Relaxed structures: NiFe

In NiFe, every Fe atom was replaced by Co, Cu or Ru. Each began in the structure of NiFe, and the atoms and the lattice relaxed within its symmetry.

NiFe (P4/mmm), spin-polarized, relaxed in WC (Quantum ESPRESSO):
{"group": "P4/mmm", "cell": {"a": 2.475, "c": 3.533}, "sites": [["Fe", "1d", 0.5, 0.5, 0.5], ["Ni", "1a", 0, 0, 0]]}

NiCo (P4/mmm), spin-polarized, relaxed in WC (Quantum ESPRESSO):
{"group": "P4/mmm", "cell": {"a": 2.43, "c": 3.537}, "sites": [["Co", "1d", 0.5, 0.5, 0.5], ["Ni", "1a", 0, 0, 0]]}

NiCu (P4/mmm), relaxed in WC (Quantum ESPRESSO):
{"group": "P4/mmm", "cell": {"a": 2.467, "c": 3.548}, "sites": [["Cu", "1d", 0.5, 0.5, 0.5], ["Ni", "1a", 0, 0, 0]]}

NiRu (P4/mmm), relaxed in WC (Quantum ESPRESSO):
{"group": "P4/mmm", "cell": {"a": 2.564, "c": 3.646}, "sites": [["Ni", "1a", 0, 0, 0], ["Ru", "1d", 0.5, 0.5, 0.5]]}

NiRu (P4/mmm), held on the lattice of NiFe, spin-polarized, relaxed in WC (Quantum ESPRESSO):
{"group": "P4/mmm", "cell": {"a": 2.475, "c": 3.533}, "sites": [["Ni", "1a", 0, 0, 0], ["Ru", "1d", 0.5, 0.5, 0.5]]}
